InGaNSb (Cm)

The starting structure is that of InSb (I-4m2), with half of the Sb replaced by N and half of the In replaced by Ga in one ordered arrangement.

Structure relaxed by PBE in the program VASP. Relaxed separately: the machine-learned potential PET-MAD-S 1.6.

Computing times, on virtual CPUs of a shared server
Method | k-points | One run
PBE (VASP) | 10×10×8 | 2.9 min on 1 CPU
r2SCAN (VASP) | 10×10×8 | 5.1 min on 2 CPUs
PET-MAD-S 1.6 | n/a | under 1 s on 1 CPU
One run is the wall time to compute the 4-atom cell from scratch, at fixed geometry with those k-points, plus any analysis of its bands, orbitals and charges, which differs between methods.

A machine-learned potential finds that this structure, once disturbed, distorts and gains at least 171 meV per atom. The density of states is a broadened average over interpolated bands, and can be 20% or more from the value at the Fermi level itself. The Fermi velocity is from interpolated bands, which at times puts it 10 to 20% too low.

The crystal is monoclinic (Cm). Its primitive cell in JSON:
{"lattice_angstrom": [[2.7954, -2.9261, -0.023], [2.7954, 2.9261, -0.023], [-2.6756, 0.0, 5.0991]], "species": ["N", "Ga", "In", "Sb"], "fractional": [[0.0166, 0.0166, 0.5533], [0.3801, 0.3801, 0.5838], [0.61, 0.61, 0.2053], [0.9932, 0.9932, 0.9075]]}

At 0 K, PET-MAD-S 1.6 finds it unstable, with imaginary vibration in a supercell of 32 atoms (down to 109i cm⁻¹). In PBE it is unstable against its elements.

Method | Formation energy (eV/atom) | Volume per atom (Å³) | Density of states at E_F (states/eV per atom) | Mean Fermi velocity (10⁵ m/s)
PBE | 0.376 | 20.76 | 0.34 | 6.1
PET-MAD-S 1.6 | 0.345 | 20.21 | n/a | n/a

It has no band gap in PBE.